Relaxed structures: Pt2Pd2Sn

Films of Pt2Pd2Sn were cut with (001), (100) or (110) faces. Each has the bulk's composition, and bare surfaces. Indices refer to the conventional cell of the ordered crystal (C2/m). On the tetragonal axes of the simpler crystal in which Pd and Pt aren't told apart, (001) is of the type {110}, (100) is of the type {100} and (110) is of the type {101}. The in-plane lattice was held at the bulk's, and all atoms relaxed.

Pt2Pd2Sn (C2/m), relaxed in PBEsol:
{"group": "C2/m", "cell": {"a": 8.739, "b": 4.042, "c": 6.202, "beta": 134.37}, "sites": [["Pd", "4i", 0.1964, 0, 0.7962], ["Pt", "4i", 0.0987, 0.5, 0.4002], ["Sn", "2a", 0, 0, 0]]}

The (001) surface of Pt2Pd2Sn (C2/m), 13.3 Å film, relaxed in r2SCAN:
15
Lattice="4.0733 0 0 -2.0366 4.4125 0 0 0 25.4154" pbc="T T F"
Pt 2.037 3.593 6.745
Pd 0 1.837 7.322
Sn 2.037 0.058 8.226
Pd 2.037 2.56 9.22
Pt 0 0.848 10.062
Pt 0 3.489 10.909
Pd 2.037 1.73 11.824
Sn 2.037 4.349 12.708
Pd 0 2.555 13.592
Pt 2.037 0.797 14.506
Pt 2.037 3.438 15.354
Pd 0 1.726 16.196
Sn 0 4.228 17.19
Pd 2.037 2.448 18.093
Pt 0 0.693 18.67

The (001) surface of Pt2Pd2Sn (C2/m), 13.3 Å film, relaxed in PBEsol:
15
Lattice="4.042 0 0 -2.021 4.3697 0 0 0 25.4154" pbc="T T F"
Pt 2.021 3.458 6.74
Pd 0 1.739 7.343
Sn 2.021 0.01 8.214
Pd 2.021 2.51 9.231
Pt 0 0.816 10.065
Pt 0 3.428 10.904
Pd 2.021 1.695 11.824
Sn 2.021 4.307 12.708
Pd 0 2.55 13.591
Pt 2.021 0.816 14.511
Pt 2.021 3.428 15.35
Pd 0 1.735 16.185
Sn 0 4.235 17.201
Pd 2.021 2.505 18.073
Pt 0 0.786 18.676

The (100) surface of Pt2Pd2Sn (C2/m), 9.4 Å film, relaxed in r2SCAN:
15
Lattice="4.0733 0 0 0 6.2015 0 0 0 21.6995" pbc="T T F"
Pd 2.037 5.74 6.636
Pt 0 1.358 7.241
Sn 2.037 3.168 7.475
Pt 0 4.975 8.281
Pd 2.037 0.729 9.062
Pd 0 2.555 9.665
Pt 2.037 4.361 10.125
Sn 0 0.092 10.85
Pt 2.037 2.025 11.575
Pd 0 3.83 12.035
Pd 2.037 5.656 12.638
Pt 0 1.41 13.418
Sn 2.037 3.218 14.225
Pt 0 5.027 14.458
Pd 2.037 0.645 15.063

The (100) surface of Pt2Pd2Sn (C2/m), 9.4 Å film, relaxed in PBEsol:
15
Lattice="4.042 0 0 0 6.2013 0 0 0 21.6995" pbc="T T F"
Pd 2.021 5.727 6.691
Pt 0 1.314 7.28
Sn 2.021 3.142 7.491
Pt 0 4.963 8.315
Pd 2.021 0.719 9.085
Pd 0 2.556 9.667
Pt 2.021 4.351 10.137
Sn 0 0.092 10.85
Pt 2.021 2.035 11.562
Pd 0 3.829 12.033
Pd 2.021 5.666 12.614
Pt 0 1.422 13.385
Sn 2.021 3.243 14.209
Pt 0 5.071 14.42
Pd 2.021 0.658 15.009

The (110) surface of Pt2Pd2Sn (C2/m), 10.2 Å film, relaxed in r2SCAN:
15
Lattice="4.8598 -0.0198 0 -0.9045 4.7964 0 0 0 22.5088" pbc="T T F"
Pt 1.711 1.058 6.705
Pd 3.248 4.62 7.194
Sn 0.859 3.373 7.745
Pd 3.423 2.15 8.476
Pt 0.916 0.926 9.267
Pt 2.456 4.442 9.875
Pd 0.042 3.257 10.594
Sn 2.531 1.996 11.254
Pd 0.161 0.756 11.915
Pt 1.702 4.347 12.634
Pt 4.147 3.067 13.242
Pd 1.64 1.843 14.033
Sn 4.204 0.619 14.764
Pd 0.91 4.169 15.315
Pt 3.352 2.935 15.804

The (110) surface of Pt2Pd2Sn (C2/m), 10.2 Å film, relaxed in PBEsol:
15
Lattice="4.8144 -0.0008 0 -0.8773 4.792 0 0 0 22.5088" pbc="T T F"
Pt 1.711 1.028 6.743
Pd 3.246 4.636 7.245
Sn 0.859 3.346 7.756
Pd 3.372 2.161 8.507
Pt 0.894 0.921 9.289
Pt 2.451 4.462 9.89
Pd 0.064 3.261 10.588
Sn 2.516 2.006 11.254
Pd 0.153 0.751 11.921
Pt 1.703 4.342 12.619
Pt 4.138 3.091 13.22
Pd 1.659 1.85 14.001
Sn 4.172 0.666 14.753
Pd 0.908 4.167 15.264
Pt 3.32 2.984 15.766
